Cubic CsInMoS4 from first principles

This crystal was derived from CsLiMoO4 (F-43m) by replacing O by S, then replacing Li by In.

Method
Our DFT code relaxed the cell in r2SCAN, with our DFT code's soft PAW datasets, plane waves to 500 eV, Gaussian smearing of 0.1 eV. That geometry also served for the hybrid HSEsol (our DFT code). A copy was also relaxed with PBEsol (our DFT code) and the machine-learned potential PET-OMat-S.

Computing times, on virtual CPUs of a shared Intel Xeon (Granite Rapids) server
Method | k-points | One run
r2SCAN (our DFT code) | 6×6×6 | 99 s on 1 CPU
r2SCAN (VASP) | 6×6×6 | not given
PBEsol (our DFT code) | 6×6×6 | 68 s on 1 CPU
SCAN (VASP) | 6×6×6 | not given
HSEsol (our DFT code) | 4×4×4 | 5.9 min on 2 CPUs
PET-OMat-S | n/a | under 1 s on 1 CPU
One run is the wall time to compute the 7-atom cell from scratch, at fixed geometry with those k-points, plus any analysis of its bands, orbitals and charges, which differs between methods.

A machine-learned potential finds that this structure, once disturbed, distorts and gains at least 184 meV per atom. The formation energy's elemental references include the S8 molecule.

Structure
The crystal is cubic, F-43m (No. 216), with a = 11.530 Å. Its sites are In 4b (0, 0, 1/2); S 16e (0.1402, 0.1402, 0.3598); Mo 4c (1/4, 1/4, 1/4); Cs 4d (1/4, 1/4, 3/4).

Properties
Property | r2SCAN | HSEsol | PBEsol | PET-OMat-S
Band gap (eV) | 0.97 | 1.43 | 0.82 | n/a
Formation energy (eV/atom) | −0.593 | n/a | −0.426 | −0.501
Volume per atom (Å³) | 54.74 | n/a | 53.43 | 58.34
Harmonic-mean electron mass (m_e) | 0.975 | n/a | 0.891 | n/a
Harmonic-mean hole mass (m_e) | 0.71 | n/a | 0.83 | n/a
Highest TO phonon at Γ (cm⁻¹) | n/a | n/a | 441 | 436

In r2SCAN the gap is indirect; the valence edge is mainly In s and S p.

Stability
At 0 K, PBEsol finds it unstable, with imaginary vibration at the zone centre (down to 75i cm⁻¹).